Relaxed structures: Cd3HgS3Se

In Cd3HgS3Se, every Cd atom was replaced by Mg, Mn, Zn or Pb. Each began in the structure of Cd3HgS3Se, and the atoms and the lattice relaxed within its symmetry.

Zn3HgS3Se (Pm), held on the lattice of Cd3HgS3Se, relaxed in PBEsol (VASP):
{"group": "Pm", "cell": {"a": 6.821, "b": 4.185, "c": 7.244, "beta": 90.04}, "sites": [["Hg", "1a", 0.9927, 0, 0.6553], ["S", "1a", 0.1291, 0, 0.3144], ["S", "1a", 0.6024, 0, 0.6638], ["S", "1b", 0.6284, 0.5, 0.1705], ["Se", "1b", 0.1368, 0.5, 0.8529], ["Zn", "1a", 0.4968, 0, 0.3296], ["Zn", "1b", 0.5104, 0.5, 0.8379], ["Zn", "1b", 0.9952, 0.5, 0.1756]]}
